Relaxed structures: CeO2

One point defect at a time was put into CeO2: Ce interstitial; Zn interstitial; N interstitial. The perfect cell has 24 atoms. Its lattice was held, and the atoms relaxed.

A neutral Ce interstitial in CeO2 (Fm-3m), 24-atom cell, spin-polarized, relaxed in r2SCAN (VASP):
{"group": "Fm-3m", "cell": {"a": 10.87}, "sites": [["Ce", "4b", 0, 0, 0.5], ["Ce", "8c", 0.25, 0.25, 0.25], ["Ce", "24e", 0, 0, 0.2343], ["O", "32f", 0.1248, 0.1248, 0.1248], ["O", "32f", 0.1249, 0.1249, 0.3751]]}

A neutral Zn interstitial in CeO2 (Fm-3m), 24-atom cell, spin-polarized, relaxed in PBEsol (VASP):
{"group": "Fm-3m", "cell": {"a": 10.795}, "sites": [["Ce", "8c", 0.25, 0.25, 0.25], ["Ce", "24e", 0, 0, 0.2416], ["O", "32f", 0.1221, 0.1221, 0.3779], ["O", "32f", 0.1255, 0.1255, 0.1255], ["Zn", "4b", 0, 0, 0.5]]}

A neutral Zn interstitial in CeO2 (Fm-3m), 24-atom cell, spin-polarized, relaxed in r2SCAN (VASP):
{"group": "Fm-3m", "cell": {"a": 10.87}, "sites": [["Ce", "8c", 0.25, 0.25, 0.25], ["Ce", "24e", 0, 0, 0.2415], ["O", "32f", 0.1216, 0.1216, 0.3784], ["O", "32f", 0.1258, 0.1258, 0.1258], ["Zn", "4b", 0, 0, 0.5]]}

A neutral N interstitial in CeO2 (Fm-3m), 24-atom cell, spin-polarized, relaxed in PBEsol (VASP):
{"group": "Imm2", "cell": {"a": 7.634, "b": 10.795, "c": 7.634}, "sites": [["Ce", "4c", 0.2274, 0.5, 0.2487], ["Ce", "4c", 0.2483, 0.5, 0.7485], ["Ce", "4d", 0, 0.2478, 0.9977], ["Ce", "4d", 0, 0.2501, 0.4901], ["N", "2a", 0, 0, 0.6253], ["O", "4d", 0, 0.106, 0.7409], ["O", "4d", 0, 0.1245, 0.246], ["O", "4d", 0, 0.3676, 0.7426], ["O", "4d", 0, 0.3708, 0.2455], ["O", "8e", 0.2408, 0.3707, 0.9953], ["O", "8e", 0.2475, 0.376, 0.4935]]}

A neutral N interstitial in CeO2 (Fm-3m), 24-atom cell, spin-polarized, relaxed in r2SCAN (VASP):
{"group": "Imm2", "cell": {"a": 7.686, "b": 10.87, "c": 7.686}, "sites": [["Ce", "4c", 0.2277, 0.5, 0.2488], ["Ce", "4c", 0.2485, 0.5, 0.7485], ["Ce", "4d", 0, 0.2483, 0.9984], ["Ce", "4d", 0, 0.2505, 0.4904], ["N", "2a", 0, 0, 0.6249], ["O", "4d", 0, 0.1054, 0.7402], ["O", "4d", 0, 0.1252, 0.246], ["O", "4d", 0, 0.3668, 0.7423], ["O", "4d", 0, 0.3717, 0.2458], ["O", "8e", 0.2396, 0.3705, 0.9961], ["O", "8e", 0.2486, 0.376, 0.4925]]}
